Orthorhombic NaGd4FeO8 from first principles

The starting structure is that of LiLa4CuO8 (Cmmm), with La replaced by Gd, Li replaced by Na, and Cu replaced by Fe.

Method
VASP relaxed the atoms and the lattice in PBE+U, with PBE PAW potentials (O, Na_pv, Fe_pv, Gd), a 520 eV cutoff, Gaussian smearing of 0.05 eV, U = 5.3 eV on Fe d, U = 6 eV on Gd f and 4×4×2 k-points along the computed cell's own vectors. The spins are collinear and spin–orbit coupling is left out, so no moment has an orbital part. An atom's moment is the part within a sphere round it, so the atoms' moments needn't add up to the cell's. In a test, such moments on V to Ni lay typically 0.2 to 0.4 μB from measured ordered moments. In a test, a search of spin orders like the one below ended with antiparallel spins for three in four known antiferromagnets, and with parallel ones for seven in eight ferromagnets.

Computing times, on virtual CPUs of a shared Intel Xeon server
Method | k-points | Work | Runs | Total CPU time
PBE+U (VASP) | 4×4×2 | 1 cell of 28 atoms, relaxed | 10 | 59 h
A total includes any relaxation, mostly from another method's geometry, and further runs for band edges, spin states, other properties or references, whose cells and meshes can differ.

A machine-learned potential finds that the relaxed structure, once disturbed, distorts and gains about 166 meV per atom or more. The PBE+U formation energy is against the pure elements, each relaxed by the same method but with no U on Fe. It includes the fitted corrections of Wang et al. (2021) that the Materials Project uses: −0.687 eV for each O and −2.256 eV for each Fe. In a test on known compounds, such values lay typically 0.05 eV per atom from measured enthalpies, and over 0.18 in one case of ten. It doesn't show whether the crystal is stable against other compounds.

Results
Net spin moment of the 28-atom cell: PBE+U gives 0.00 μB
Formation energy: PBE+U gives −2.989 eV/atom
Volume: PBE+U gives 13.22 Å³ per atom

In PBE+U the state given has antiparallel spins that cancel, and a gap at the computed k-points. Its spins started with sizes of 5 μB on Fe and 7 μB on Gd. The cell was doubled to hold this order. The crystal was first relaxed from a start with parallel spins, and one other pattern of signs was then tried at that geometry. That lay 3 meV per atom of Fe or Gd below the first state, so it was relaxed in its turn and is the one given. The first had parallel spins, with a net moment of 66.00 μB for this cell. So small a difference leaves the true order open. The relaxation kept the symmetry of the atoms and their starting spins. Any distortions of under 0.02 Å were then averaged out.

Structure
The crystal is orthorhombic (Cmmm). Its 28-atom cell in JSON:
{"lattice_angstrom": [[5.5249, 0.0, 0.0], [0.0, 0.0, 5.5568], [0.0, -12.055, 0.0]], "species": ["O", "O", "O", "O", "O", "O", "O", "O", "O", "O", "O", "O", "O", "O", "O", "O", "Na", "Na", "Fe", "Fe", "Gd", "Gd", "Gd", "Gd", "Gd", "Gd", "Gd", "Gd"], "fractional": [[0.2442, 0.2391, 0.0], [0.5, 0.0, 0.6804], [0.5, 0.0, 0.3196], [0.5, 0.5, 0.8123], [0.5, 0.5, 0.1877], [0.7558, 0.7609, 0.0], [0.7558, 0.2391, 0.0], [0.2442, 0.7609, 0.0], [0.7442, 0.2391, 0.5], [0.0, 0.0, 0.1804], [0.0, 0.0, 0.8196], [0.0, 0.5, 0.3123], [0.0, 0.5, 0.6877], [0.2558, 0.7609, 0.5], [0.2558, 0.2391, 0.5], [0.7442, 0.7609, 0.5], [0.5, 0.5, 0.0], [0.0, 0.5, 0.5], [0.0, 0.0, 0.0], [0.5, 0.0, 0.5], [0.5, 0.5, 0.3646], [0.5, 0.5, 0.6354], [0.5, 0.0, 0.8642], [0.5, 0.0, 0.1358], [0.0, 0.5, 0.8646], [0.0, 0.5, 0.1354], [0.0, 0.0, 0.3642], [0.0, 0.0, 0.6358]]}

Spin moments in μB, in the same order of atoms:
PBE+U: 0.13 −0.07 −0.07 0.00 0.00 0.13 0.13 0.13 −0.13 0.07 0.07 0.00 0.00 −0.13 −0.13 −0.13 0.01 −0.01 4.24 −4.24 6.85 6.85 −6.86 −6.86 −6.85 −6.85 6.86 6.86